Relaxed structures: LiGa

In LiGa, every Ga atom was replaced by Al, Si, Zn or In. Each began in the structure of LiGa, and the atoms and the lattice relaxed within its symmetry.

LiSi (Fd-3m), unstable to distortion according to a learned potential, relaxed in PBEsol (VASP) (doubtful):
{"group": "Fd-3m", "origin": 2, "cell": {"a": 6.172}, "sites": [["Li", "8a", 0.125, 0.125, 0.125], ["Si", "8b", 0.125, 0.125, 0.625]]}

LiAl (Fd-3m), held on the lattice of LiGa, relaxed in PBEsol (VASP) (doubtful):
{"group": "Fd-3m", "origin": 2, "cell": {"a": 6.153}, "sites": [["Al", "8b", 0.125, 0.125, 0.625], ["Li", "8a", 0.125, 0.125, 0.125]]}
